La3Co2Ga2 (Pbcm)

The starting structure is that of La3Ni2Ga2 (Pbcm), with Ni replaced by Co.

VASP relaxed the atoms and the lattice in PBE, with PBE PAW potentials (Co, Ga_d, La), a 520 eV cutoff, Gaussian smearing of 0.1 eV and 5×3×2 k-points along the computed cell's own vectors. The spins are collinear and spin–orbit coupling is left out, so no moment has an orbital part. An atom's moment is the part within a sphere round it, so the atoms' moments needn't add up to the cell's.

Computing times, on virtual CPUs of a shared server
Method | k-points | Work | Runs | Total CPU time
PBE (VASP) | 5×3×2 | 1 cell of 28 atoms, relaxed | 6 | 16 h
A total includes any relaxation, mostly from another method's geometry, and further runs for band edges, spin states, other properties or references, whose cells and meshes can differ.

The PBE formation energy is against the pure elements, each relaxed by the same method, and has no fitted corrections. In a test on known compounds, such values lay typically 0.05 eV per atom from measured enthalpies, and over 0.18 in one case of ten. It doesn't show whether the crystal is stable against other compounds.

Property | Method and value
Net spin moment of the 28-atom cell | PBE gives 0.00 μB
Formation energy | PBE gives −0.397 eV/atom
Volume | PBE gives 22.35 Å³ per atom

In PBE the state given has no atom with a moment of 0.1 μB or more, and no gap or one of under 0.1 eV. Its spins started with sizes of 2.5 μB on Co. The crystal was first relaxed from a start with parallel spins, and two other patterns of signs were then tried at that geometry. Both ended with much the same moments as the first. An order that wasn't tried may lie lower. The relaxation kept the symmetry of the atoms and their starting spins. Any distortions of under 0.02 Å were then averaged out.

The crystal is orthorhombic (Pbcm). Its 28-atom cell in fractional coordinates:
a, b, c = 5.776, 8.262, 13.115 Å; α, β, γ = 90°, 90°, 90°
Co 0.3718 0.4685 0.4151
Co 0.3718 0.0315 0.5849
Co 0.6282 0.9685 0.0849
Co 0.6282 0.5315 0.9151
Co 0.6282 0.5315 0.5849
Co 0.6282 0.9685 0.4151
Co 0.3718 0.0315 0.9151
Co 0.3718 0.4685 0.0849
Ga 0.8362 0.6024 0.75
Ga 0.8362 0.8976 0.25
Ga 0.1638 0.1024 0.75
Ga 0.1638 0.3976 0.25
Ga 0.6317 0.25 0
Ga 0.3683 0.75 0.5
Ga 0.3683 0.75 0
Ga 0.6317 0.25 0.5
La 0.3495 0.755 0.75
La 0.3495 0.745 0.25
La 0.6505 0.255 0.75
La 0.6505 0.245 0.25
La 0.1659 0.0971 0.4078
La 0.1659 0.4029 0.5922
La 0.8341 0.5971 0.0922
La 0.8341 0.9029 0.9078
La 0.8341 0.9029 0.5922
La 0.8341 0.5971 0.4078
La 0.1659 0.4029 0.9078
La 0.1659 0.0971 0.0922

Spin moments in μB, in the same order of atoms:
PBE: 0.00 0.00 0.00 0.00 0.00 0.00 0.00 0.00 0.00 0.00 0.00 0.00 0.00 0.00 0.00 0.00 0.00 0.00 0.00 0.00 0.00 0.00 0.00 0.00 0.00 0.00 0.00 0.00